Relaxed structures: Y2ScInN4

Hydrostatic pressure was applied to Y2ScInN4. The atoms and the lattice relaxed at each pressure.

Y2ScInN4 (R3m), at 4 GPa, relaxed in PBEsol (VASP):
{"group": "R3m", "cell": {"a": 3.329, "c": 31.997}, "sites": [["In", "3a", 0, 0, 0.502], ["N", "3a", 0, 0, 0.128], ["N", "3a", 0, 0, 0.3752], ["N", "3a", 0, 0, 0.6207], ["N", "3a", 0, 0, 0.8775], ["Sc", "3a", 0, 0, 0.2473], ["Y", "3a", 0, 0, 0.7522], ["Y", "3a", 0, 0, 0.9971]]}

Y2ScInN4 (R3m), at 8 GPa, relaxed in PBEsol (VASP):
{"group": "R3m", "cell": {"a": 3.308, "c": 31.779}, "sites": [["In", "3a", 0, 0, 0.5021], ["N", "3a", 0, 0, 0.1281], ["N", "3a", 0, 0, 0.3752], ["N", "3a", 0, 0, 0.6206], ["N", "3a", 0, 0, 0.8775], ["Sc", "3a", 0, 0, 0.2473], ["Y", "3a", 0, 0, 0.7523], ["Y", "3a", 0, 0, 0.9971]]}

Y2ScInN4 (R3m), at 16 GPa, relaxed in PBEsol (VASP):
{"group": "R3m", "cell": {"a": 3.271, "c": 31.394}, "sites": [["In", "3a", 0, 0, 0.4978], ["N", "3a", 0, 0, 0.1225], ["N", "3a", 0, 0, 0.3796], ["N", "3a", 0, 0, 0.6249], ["N", "3a", 0, 0, 0.8718], ["Sc", "3a", 0, 0, 0.7528], ["Y", "3a", 0, 0, 0.0029], ["Y", "3a", 0, 0, 0.2477]]}
